Relaxed structures: Lu2Si2O7

The amount of Ta in Lu2Si2O7 was varied, by putting it in place of one Lu atom in cells of 44 and 22 atoms. In each cell the atoms and the lattice relaxed.

Ta substituting for Lu in Lu2Si2O7 (C2/m), 12.5% Ta, spin-polarized, relaxed in HSE06:
{"group": "C2", "cell": {"a": 12.666, "b": 8.873, "c": 10.371, "beta": 109.1}, "sites": [["Lu", "2a", 0, 0.4411, 0], ["Lu", "2b", 0, 0.5586, 0.5], ["Lu", "2b", 0, 0.9422, 0.5], ["Lu", "4c", 0.2477, 0.9433, 0.2482], ["Lu", "4c", 0.2498, 0.059, 0.7501], ["O", "4c", 0.01, 0.2499, 0.8697], ["O", "4c", 0.0136, 0.7515, 0.3693], ["O", "4c", 0.0573, 0.8991, 0.1632], ["O", "4c", 0.0632, 0.0998, 0.6717], ["O", "4c", 0.0636, 0.5985, 0.1723], ["O", "4c", 0.0637, 0.4016, 0.674], ["O", "4c", 0.1246, 0.2501, 0.3783], ["O", "4c", 0.1287, 0.7346, 0.8723], ["O", "4c", 0.1776, 0.1039, 0.0771], ["O", "4c", 0.1874, 0.9012, 0.5781], ["O", "4c", 0.1877, 0.5994, 0.5773], ["O", "4c", 0.1885, 0.4037, 0.076], ["O", "4c", 0.2349, 0.7527, 0.3774], ["O", "4c", 0.2356, 0.2508, 0.8794], ["Si", "4c", 0.0048, 0.7482, 0.2093], ["Si", "4c", 0.0072, 0.2499, 0.7119], ["Si", "4c", 0.2404, 0.2494, 0.0371], ["Si", "4c", 0.2426, 0.7508, 0.5366], ["Ta", "2a", 0, 0.0631, 0]]}

Ta substituting for Lu in Lu2Si2O7 (C2/m), 12.5% Ta, spin-polarized, relaxed in PBEsol:
{"group": "C2", "cell": {"a": 12.641, "b": 8.82, "c": 10.362, "beta": 109.22}, "sites": [["Lu", "2a", 0, 0.4413, 0], ["Lu", "2b", 0, 0.5581, 0.5], ["Lu", "2b", 0, 0.9428, 0.5], ["Lu", "4c", 0.2481, 0.9444, 0.2483], ["Lu", "4c", 0.2499, 0.0582, 0.7502], ["O", "4c", 0.0104, 0.249, 0.8709], ["O", "4c", 0.0149, 0.7516, 0.3712], ["O", "4c", 0.0579, 0.9011, 0.163], ["O", "4c", 0.0642, 0.0979, 0.6719], ["O", "4c", 0.0646, 0.4036, 0.6745], ["O", "4c", 0.0646, 0.5969, 0.1724], ["O", "4c", 0.1246, 0.2496, 0.3795], ["O", "4c", 0.129, 0.7322, 0.8714], ["O", "4c", 0.1758, 0.1041, 0.078], ["O", "4c", 0.1867, 0.9028, 0.5777], ["O", "4c", 0.1867, 0.5973, 0.5763], ["O", "4c", 0.1879, 0.4066, 0.0745], ["O", "4c", 0.2335, 0.7531, 0.3747], ["O", "4c", 0.2345, 0.2508, 0.8775], ["Si", "4c", 0.0056, 0.7482, 0.2101], ["Si", "4c", 0.0079, 0.2497, 0.7122], ["Si", "4c", 0.2396, 0.2499, 0.0363], ["Si", "4c", 0.2416, 0.7507, 0.5351], ["Ta", "2a", 0, 0.0626, 0]]}

Ta substituting for Lu in Lu2Si2O7 (C2/m), 12.5% Ta, spin-polarized, relaxed in r2SCAN:
{"group": "C2", "cell": {"a": 12.65, "b": 8.836, "c": 10.36, "beta": 109.0}, "sites": [["Lu", "2a", 0, 0.4419, 0], ["Lu", "2b", 0, 0.558, 0.5], ["Lu", "2b", 0, 0.9428, 0.5], ["Lu", "4c", 0.2481, 0.9439, 0.2484], ["Lu", "4c", 0.2498, 0.0583, 0.7501], ["O", "4c", 0.0098, 0.25, 0.8699], ["O", "4c", 0.0137, 0.7514, 0.3699], ["O", "4c", 0.0582, 0.8995, 0.1641], ["O", "4c", 0.0635, 0.0991, 0.6722], ["O", "4c", 0.064, 0.4023, 0.6744], ["O", "4c", 0.064, 0.5975, 0.173], ["O", "4c", 0.1247, 0.2499, 0.3786], ["O", "4c", 0.1285, 0.7344, 0.8722], ["O", "4c", 0.1775, 0.1042, 0.0778], ["O", "4c", 0.1871, 0.9018, 0.5776], ["O", "4c", 0.1873, 0.5985, 0.5766], ["O", "4c", 0.1884, 0.4051, 0.075], ["O", "4c", 0.2349, 0.7527, 0.3767], ["O", "4c", 0.2356, 0.2506, 0.879], ["Si", "4c", 0.005, 0.7481, 0.2099], ["Si", "4c", 0.007, 0.2499, 0.7121], ["Si", "4c", 0.2406, 0.2498, 0.0369], ["Si", "4c", 0.2425, 0.7507, 0.5361], ["Ta", "2a", 0, 0.0621, 0]]}

Ta substituting for Lu in Lu2Si2O7 (C2/m), 12.5% Ta, spin-polarized, relaxed in r2SCAN+D3(BJ)-ATM:
{"group": "C2", "cell": {"a": 12.624, "b": 8.813, "c": 10.347, "beta": 108.96}, "sites": [["Lu", "2a", 0, 0.4424, 0], ["Lu", "2b", 0, 0.5576, 0.5], ["Lu", "2b", 0, 0.9431, 0.5], ["Lu", "4c", 0.2481, 0.9444, 0.2483], ["Lu", "4c", 0.2497, 0.0579, 0.7501], ["O", "4c", 0.0096, 0.25, 0.8701], ["O", "4c", 0.0137, 0.7514, 0.3702], ["O", "4c", 0.0584, 0.8996, 0.1644], ["O", "4c", 0.0636, 0.0987, 0.6726], ["O", "4c", 0.0641, 0.4026, 0.6747], ["O", "4c", 0.0641, 0.5972, 0.1734], ["O", "4c", 0.1246, 0.2498, 0.3789], ["O", "4c", 0.1285, 0.7343, 0.872], ["O", "4c", 0.1774, 0.1041, 0.0777], ["O", "4c", 0.187, 0.902, 0.5773], ["O", "4c", 0.1872, 0.5981, 0.5762], ["O", "4c", 0.1884, 0.4056, 0.0745], ["O", "4c", 0.2348, 0.7527, 0.3763], ["O", "4c", 0.2356, 0.2506, 0.8788], ["Si", "4c", 0.0051, 0.748, 0.2103], ["Si", "4c", 0.0071, 0.2499, 0.7123], ["Si", "4c", 0.2406, 0.2498, 0.0367], ["Si", "4c", 0.2424, 0.7506, 0.5357], ["Ta", "2a", 0, 0.0617, 0]]}

Ta substituting for Lu in Lu2Si2O7 (C2/m), 25% Ta, spin-polarized, relaxed in HSE06:
22
Lattice="-6.7311 0 -0.0038 2.3942 -4.4347 4.5762 2.3942 4.4347 4.5762" pbc="T T T"
O -2.826 0.014 1.297
Si -5.62 0.002 1.863
O -0.453 -0.151 2.256
Si -2.011 -0.017 2.707
O -4.808 0.035 3.261
O 1.035 -3.065 3.546
O -2.348 -1.338 3.591
O -2.259 1.331 3.599
O 0.939 3.141 3.653
Lu -0.971 -2.736 4.574
Lu 2.394 -1.685 4.576
Lu 2.394 1.732 4.576
Ta -0.971 2.783 4.574
O 0.316 1.331 5.549
O -2.881 3.141 5.496
O -2.977 -3.065 5.602
O 0.406 -1.338 5.557
O 2.865 0.035 5.888
Si 0.068 -0.017 6.442
O -1.489 -0.151 6.893
Si 3.677 0.002 7.286
O 0.883 0.014 7.851

Ta substituting for Lu in Lu2Si2O7 (C2/m), 25% Ta, spin-polarized, relaxed in PBEsol:
22
Lattice="-6.7205 0 -0.0148 2.3979 -4.3991 4.5787 2.3979 4.3991 4.5787" pbc="T T T"
O -2.829 0.005 1.286
Si -5.595 0.005 1.859
O -0.447 -0.17 2.254
Si -2.011 -0.018 2.705
O -4.774 0.036 3.262
O 1.027 -3.017 3.54
O -2.347 -1.339 3.599
O -2.26 1.346 3.593
O 0.929 3.111 3.67
Lu -0.962 -2.713 4.571
Lu 2.398 -1.682 4.579
Lu 2.398 1.73 4.579
Ta -0.962 2.749 4.571
O 0.423 -1.339 5.543
O 0.335 1.346 5.549
O -2.854 3.111 5.472
O -2.952 -3.017 5.603
O 2.85 0.036 5.881
Si 0.086 -0.018 6.438
O -1.478 -0.17 6.888
Si 3.671 0.005 7.284
O 0.904 0.005 7.857

Ta substituting for Lu in Lu2Si2O7 (C2/m), 25% Ta, spin-polarized, relaxed in r2SCAN:
22
Lattice="-6.7389 0 -0.013 2.4033 -4.4125 4.5732 2.4033 4.4125 4.5732" pbc="T T T"
O -2.826 0.011 1.286
Si -5.624 0.003 1.859
O -0.451 -0.149 2.258
Si -2.013 -0.018 2.696
O -4.807 0.032 3.255
O 1.034 -3.04 3.536
O -2.352 -1.338 3.582
O -2.274 1.333 3.584
O 0.945 3.125 3.653
Lu -0.966 -2.716 4.567
Lu 2.403 -1.685 4.573
Lu 2.403 1.728 4.573
Ta -0.966 2.756 4.567
O 0.341 1.333 5.55
O -2.877 3.125 5.481
O -2.967 -3.04 5.598
O 0.42 -1.338 5.551
O 2.875 0.032 5.879
Si 0.081 -0.018 6.437
O -1.481 -0.149 6.876
Si 3.692 0.003 7.275
O 0.893 0.011 7.847

Ta substituting for Lu in Lu2Si2O7 (C2/m), 25% Ta, spin-polarized, relaxed in r2SCAN+D3(BJ)-ATM:
22
Lattice="-6.7312 0 -0.0173 2.4034 -4.4016 4.5646 2.4034 4.4016 4.5646" pbc="T T T"
O -2.822 0.012 1.277
Si -5.616 0.004 1.852
O -0.45 -0.154 2.25
Si -2.012 -0.018 2.685
O -4.8 0.032 3.247
O 1.034 -3.028 3.525
O -2.35 -1.338 3.569
O -2.271 1.331 3.572
O 0.944 3.116 3.646
Lu -0.962 -2.703 4.556
Lu 2.403 -1.684 4.565
Lu 2.403 1.729 4.565
Ta -0.962 2.744 4.556
O 0.426 -1.338 5.543
O 0.347 1.331 5.54
O -2.869 3.116 5.466
O -2.958 -3.028 5.587
O 2.876 0.032 5.865
Si 0.087 -0.018 6.427
O -1.474 -0.154 6.862
Si 3.691 0.004 7.259
O 0.898 0.012 7.835
